Relaxed structures: CuGaTe2

One point defect at a time was put into CuGaTe2: Te-on-Cu antisite; Te interstitial; Li interstitial. The perfect cell has 32 atoms. Its lattice was held, and the atoms relaxed.

A neutral Te-on-Cu antisite in CuGaTe2 (I-42d), 32-atom cell, relaxed in PBE:
32
Lattice="6.0945 -6.0945 0 -6.0945 -6.0945 0 0 6.0945 -12.1712" pbc="T T T"
Cu -6.075 -0.023 -12.157
Cu -0.223 -0.275 -11.961
Te 2.351 -0.86 -11.233
Te -1.378 -4.51 -10.639
Te -4.66 -1.56 -10.624
Te -1.491 1.474 -10.556
Te 0.066 -1.992 -9.945
Cu 0.005 3.019 -9.128
Ga -3.18 0.008 -9.007
Ga 3.267 0.045 -8.878
Te 1.333 -4.514 -7.592
Te 1.426 1.495 -7.584
Te 4.632 -1.739 -7.482
Te -1.804 -1.634 -7.408
Cu 2.973 -3.191 -6.111
Ga 0.054 -6.182 -6.001
Cu -3.223 -3.231 -5.955
Ga -0.109 -0.087 -6.041
Te 1.637 -1.531 -4.642
Te -1.589 -4.641 -4.545
Te 4.435 -4.618 -4.524
Te 1.598 -7.693 -4.443
Ga 0.087 -3.073 -3.154
Cu -3.101 -6.106 -3.054
Ga -0.061 -9.186 -3.005
Cu 3.016 -6.106 -2.962
Te -1.385 -1.471 -1.638
Te -1.638 -7.605 -1.543
Te -4.575 -4.659 -1.503
Te 1.386 -4.704 -1.516
Ga -2.832 -3.15 -0.128
Ga 2.965 -3.124 -0.021

A neutral Te interstitial in CuGaTe2 (I-42d), 32-atom cell, relaxed in PBE:
{"group": "C2", "cell": {"a": 12.189, "b": 12.189, "c": 13.612, "beta": 116.6}, "sites": [["Cu", "4c", 0.0519, 0.5625, 0.3661], ["Cu", "4c", 0.0631, 0.3184, 0.8782], ["Cu", "4c", 0.0664, 0.8475, 0.8467], ["Cu", "4c", 0.0712, 0.075, 0.3878], ["Ga", "4c", 0.1864, 0.3219, 0.6302], ["Ga", "4c", 0.188, 0.8109, 0.6043], ["Ga", "4c", 0.1884, 0.0721, 0.1234], ["Ga", "4c", 0.211, 0.559, 0.1545], ["Te", "2a", 0, 0.2005, 0], ["Te", "2b", 0, 0.4499, 0.5], ["Te", "2b", 0, 0.9475, 0.5], ["Te", "4c", 0.006, 0.6679, 0.1022], ["Te", "4c", 0.104, 0.197, 0.7434], ["Te", "4c", 0.1247, 0.4276, 0.2618], ["Te", "4c", 0.1259, 0.698, 0.7377], ["Te", "4c", 0.1277, 0.9583, 0.2595], ["Te", "4c", 0.2417, 0.6818, 0.478], ["Te", "4c", 0.2476, 0.4407, 0.0031]]}

A neutral Li interstitial in CuGaTe2 (I-42d), 32-atom cell, relaxed in PBE:
33
Lattice="6.0945 -6.0945 0 -6.0945 -6.0945 0 0 6.0945 -12.1712" pbc="T T T"
Cu 0.048 -6.085 -12.091
Ga -3.001 -3.052 -12.094
Ga 3.05 -3.074 -12.079
Cu 0.021 -0.021 -12.118
Te -1.394 -4.58 -10.577
Te -4.628 -1.535 -10.588
Te 1.44 -1.535 -10.588
Te -1.394 1.509 -10.599
Cu 0.021 -3.05 -9.058
Ga -3.001 -0.019 -9.082
Ga 3.05 0.003 -9.097
Cu 0.048 3.014 -9.085
Te 4.55 -1.678 -7.618
Te -1.506 -1.637 -7.553
Te 1.538 -4.515 -7.55
Te 1.563 1.606 -7.542
Ga -0.051 -6.191 -6.108
Ga 0.037 -0.04 -6.072
Cu -3 -3.07 -6.022
Cu 3.083 -3.055 -6.029
Te 1.637 -7.637 -4.522
Te -1.559 -4.583 -4.502
Li 1.656 -4.583 -4.502
Te 4.565 -4.583 -4.502
Te 1.637 -1.529 -4.483
Cu -3 -6.096 -2.983
Cu 3.083 -6.11 -2.976
Ga 0.037 -9.125 -2.933
Ga -0.051 -2.974 -2.897
Te -1.506 -7.528 -1.452
Te -4.532 -4.677 -1.463
Te 1.538 -4.65 -1.455
Te -1.545 -1.393 -1.387
